Relaxed structures: TaNi3

Films of TaNi3 with (100) faces were cut to different thicknesses. Each has the bulk's composition, and bare surfaces. The in-plane lattice was held at the bulk's, and all atoms relaxed.

The (100) surface of TaNi3 (Pmmn), 4.3 Å film, relaxed in PBE:
8
Lattice="5.115 0 0 0 4.5532 0 0 0 15.1253" pbc="T T F"
Ni 2.558 1.547 6.457
Ni 1.331 3.81 6.518
Ni 3.784 3.81 6.518
Ta 0 1.609 6.655
Ta 2.558 2.944 8.47
Ni 1.227 0.743 8.607
Ni 3.888 0.743 8.607
Ni 0 3.006 8.668

The (100) surface of TaNi3 (Pmmn), 6.4 Å film, relaxed in PBE:
12
Lattice="5.115 0 0 0 4.5532 0 0 0 17.2506" pbc="T T F"
Ni 2.558 1.522 6.505
Ni 1.331 3.799 6.547
Ni 3.784 3.799 6.547
Ta 0 1.564 6.602
Ni 1.275 0.755 8.625
Ni 3.84 0.755 8.625
Ta 2.558 2.97 8.625
Ni 0 3.07 8.625
Ta 0 1.564 10.648
Ni 2.558 1.522 10.745
Ni 1.331 3.799 10.703
Ni 3.784 3.799 10.703

The (100) surface of TaNi3 (Pmmn), 8.5 Å film, relaxed in PBE:
16
Lattice="5.115 0 0 0 4.5532 0 0 0 19.3758" pbc="T T F"
Ni 2.558 1.518 6.503
Ni 1.328 3.804 6.536
Ni 3.787 3.804 6.536
Ta 0 1.59 6.613
Ni 1.276 0.733 8.632
Ni 3.839 0.733 8.632
Ta 2.558 2.964 8.6
Ni 0 3.072 8.625
Ni 1.282 3.82 10.743
Ni 3.833 3.82 10.743
Ni 2.558 1.481 10.751
Ta 0 1.59 10.776
Ni 1.23 0.749 12.84
Ni 3.885 0.749 12.84
Ta 2.558 2.963 12.763
Ni 0 3.036 12.872
